Relaxed structures: Zn2Sn2GeO8

Films of Zn2Sn2GeO8 with (100) faces were cut to different thicknesses. Each has the bulk's composition, and bare surfaces. Indices refer to the conventional cell of the ordered crystal (C2/m). The in-plane lattice was held at the bulk's, and all atoms relaxed.

The (100) surface of Zn2Sn2GeO8 (C2/m), 5.2 Å film, relaxed in PBEsol (GPAW):
13
Lattice="10.4057 0 0 0 3.1185 0 0 0 16.6448" pbc="T T F"
O 6.037 0 6.67
Zn 7.054 1.559 6.858
O 3.483 1.559 7.203
O 1.072 0 7.422
O 8.802 1.559 7.559
Sn 4.545 0 8.074
Ge 1.939 1.559 8.322
Sn 9.738 0 8.571
O 5.482 1.559 9.085
O 2.806 0 9.223
O 0.395 1.559 9.442
Zn 7.23 1.559 9.787
O 8.246 0 9.975

The (100) surface of Zn2Sn2GeO8 (C2/m), 10.4 Å film, relaxed in PBEsol (GPAW):
26
Lattice="10.4057 0 0 0 3.1185 0 0 0 21.8523" pbc="T T F"
O 6.233 0 6.571
Zn 7.237 1.559 6.804
O 3.705 1.559 7.124
O 1.315 0 7.303
O 9.031 1.559 7.374
Sn 4.766 0 7.986
Ge 2.162 1.559 8.234
Sn 9.947 0 8.365
O 5.746 1.559 8.958
O 3.018 0 9.135
O 0.576 1.559 9.303
O 8.516 0 9.852
Zn 7.288 1.559 10.03
Zn 8.934 0 11.823
O 7.706 1.559 12.001
O 5.24 0 12.549
O 2.799 1.559 12.717
O 0.071 0 12.894
Sn 6.275 1.559 13.488
Ge 3.654 0 13.618
Sn 1.05 1.559 13.866
O 7.191 0 14.478
O 4.501 1.559 14.549
O 2.112 0 14.729
Zn 8.985 0 15.048
O 9.989 1.559 15.282

The (100) surface of Zn2Sn2GeO8 (C2/m), 15.6 Å film, relaxed in PBEsol (GPAW):
39
Lattice="10.4057 0 0 0 3.1185 0 0 0 27.0597" pbc="T T F"
O 6.591 0 6.391
Zn 7.594 1.559 6.661
O 4.038 1.559 6.95
O 1.65 0 7.176
O 9.372 1.559 7.285
Sn 5.113 0 7.795
Ge 2.511 1.559 8.09
Sn 10.297 0 8.27
O 6.097 1.559 8.764
O 3.384 0 8.976
O 0.942 1.559 9.187
O 8.852 0 9.746
Zn 7.624 1.559 9.855
Zn 9.131 0 11.755
O 7.913 1.559 11.854
O 5.448 0 12.44
O 3.027 1.559 12.615
O 0.308 0 12.76
Sn 6.495 1.559 13.35
Ge 3.878 0 13.53
Sn 1.26 1.559 13.71
O 7.447 0 14.299
O 4.729 1.559 14.444
O 2.307 0 14.62
O 10.248 1.559 15.205
Zn 9.03 0 15.305
Zn 0.132 1.559 17.204
O 9.309 0 17.314
O 6.814 1.559 17.873
O 4.371 0 18.084
O 1.659 1.559 18.296
Sn 7.864 0 18.79
Ge 5.244 1.559 18.97
Sn 2.643 0 19.264
O 8.789 1.559 19.775
O 6.105 0 19.884
O 3.717 1.559 20.11
Zn 0.161 1.559 20.399
O 1.164 0 20.669
